Relaxed structures: GeSiO4

One point defect at a time was put into GeSiO4: O vacancy (site 1 of 4); O vacancy (site 4 of 4); Ge-on-Si antisite. The perfect cell has 24 atoms. Its lattice was held, and the atoms relaxed.

GeSiO4 (P21), relaxed in LDA (GPAW):
{"group": "P2_1", "cell": {"a": 4.864, "b": 4.89, "c": 6.865, "beta": 90.11}, "sites": [["Ge", "2a", 0.0765, 0.1802, 0.6289], ["O", "2a", 0.0263, 0.8279, 0.5926], ["O", "2a", 0.0944, 0.788, 0.1611], ["O", "2a", 0.4249, 0.2397, 0.6762], ["O", "2a", 0.4828, 0.1401, 0.0638], ["Si", "2a", 0.4224, 0.8242, 0.1207]]}

A neutral O vacancy (site 1 of 4) in GeSiO4 (P21), 24-atom cell, relaxed in LDA (GPAW):
23
Lattice="4.8637 -4.8903 -0.0003 4.8637 4.8903 -0.0003 -4.8501 0 6.8652" pbc="T T T"
O 7.259 2.292 0.059
O 2.455 1.945 0.255
Si 2.761 -1.147 0.661
Si 2.804 3.36 0.93
O 4.379 -1.157 0.959
O 4.393 3.308 1.268
O 2.109 -1.032 2.168
O 1.982 3.511 2.331
Ge 5.162 -0.936 2.513
Ge 0.428 -0.976 2.635
O 0.028 0.73 2.771
O 5.109 0.784 2.844
O 4.488 -1.697 3.955
O 0.124 -1.735 4.197
Ge -0.457 1.468 4.278
Ge 4.624 1.433 4.394
O 2.904 1.169 4.59
O -2.063 0.913 4.694
O 0.498 0.999 5.66
O 0.506 -4.178 5.816
Si 2.087 1.02 5.994
Si -2.75 0.687 6.174
O 2.466 -0.337 6.771

A neutral O vacancy (site 4 of 4) in GeSiO4 (P21), 24-atom cell, relaxed in LDA (GPAW):
23
Lattice="4.8637 -4.8903 -0.0003 4.8637 4.8903 -0.0003 -4.8501 0 6.8652" pbc="T T T"
O 2.603 1.82 0.427
O 7.143 1.768 0.355
Si 7.572 -1.497 0.787
Si 2.714 -1.636 0.868
O 4.282 3.791 0.988
O 4.303 -1.589 1.216
O 1.935 -1.279 2.242
O 6.869 -1.196 2.213
Ge 0.277 -0.772 2.487
Ge 5.18 -1.005 2.623
O 4.935 0.744 2.727
O 0.266 0.925 2.878
O -0.272 -1.595 3.943
O 4.893 -1.64 4.224
Ge 4.564 1.566 4.226
O 2.905 1.177 4.636
Ge 0.041 1.487 4.566
O -1.692 1.168 4.765
O 0.656 -3.725 5.625
Si 1.969 0.875 5.914
Si -2.658 0.887 6.025
O 2.041 -0.669 6.406
O -2.508 -0.652 6.508

A neutral Ge-on-Si antisite in GeSiO4 (P21), 24-atom cell, relaxed in LDA (GPAW):
24
Lattice="4.8637 -4.8903 -0.0003 4.8637 4.8903 -0.0003 -4.8501 0 6.8652" pbc="T T T"
O 2.5 1.62 0.477
O 7.407 1.713 0.473
Si 2.831 -1.615 0.823
Ge 2.804 3.299 0.827
O 4.433 -1.415 1.082
O 4.524 3.503 1.083
O 2.126 -1.165 2.225
O 6.922 -1.116 2.341
Ge 0.434 -0.86 2.565
Ge 5.198 -0.857 2.556
O 0.178 0.86 2.824
O 4.923 0.865 2.776
O -0.066 -1.586 4.083
O 4.651 -1.58 4.058
Ge -0.381 1.583 4.324
Ge 4.493 1.589 4.316
O 2.799 -3.656 4.641
O 2.791 1.369 4.652
O 0.46 -3.904 5.732
O 0.459 1.126 5.786
Si -2.811 0.79 6.022
Si 2.054 0.892 6.026
O 2.309 -0.693 6.286
O -2.511 -0.763 6.395
